Tetragonal Mg4CdO5 from first principles

Mg4CdO5 was modelled from Mg4ZnO5 (I4/mmm; itself made from MgO by substitution) by replacing Zn by Cd.

Structure relaxed by PBEsol in the program Quantum ESPRESSO. Relaxed separately: the machine-learned potential SevenNet-l3i5.

Computing times, on virtual CPUs of a shared server
Method | k-points | One run
PBEsol (Quantum ESPRESSO) | 11×11×11 | 98 s on 6 CPUs
SevenNet-l3i5 | n/a | under 1 s on 1 CPU
One run is the wall time to compute the 10-atom cell from scratch, at fixed geometry with those k-points, plus any analysis of its bands, orbitals and charges, which differs between methods.

The crystal is tetragonal (I4/mmm). Its primitive cell in extended XYZ format, in Å:
10
Lattice="0 -3.0843 0 -3.0843 0 0 1.5422 -1.5422 -10.8654" pbc="T T T"
O 0 -3.084 -6.472
O -1.542 -1.542 -4.394
O 0 -3.084 -2.35
O -1.542 -1.542 0
O -1.542 -1.542 -8.516
Mg 0 -3.084 -8.56
Mg -1.542 -1.542 -6.46
Mg 0 -3.084 -4.406
Mg -1.542 -1.542 -2.306
Cd 0 0 0

Mg has 6 O at 2.06 to 2.31 Å; Cd has 6 O at 2.18 to 2.35 Å.

At 0 K, SevenNet-l3i5 finds it unstable, with imaginary vibration in a supercell of 40 atoms (down to 60i cm⁻¹).

Property | PBEsol | SevenNet-l3i5
Band gap (eV) | 1.34 | n/a
Formation energy (eV/atom) | −2.364 | −2.286
Volume per atom (Å³) | 10.34 | 10.66
Bulk modulus (GPa) | n/a | 151
Harmonic-mean electron mass (m_e) | 0.325 | n/a
Harmonic-mean hole mass (m_e) | 0.61 | n/a

In PBEsol the gap is indirect; the valence edge is mainly O p and Cd d; the conduction edge is mainly Cd s and O s.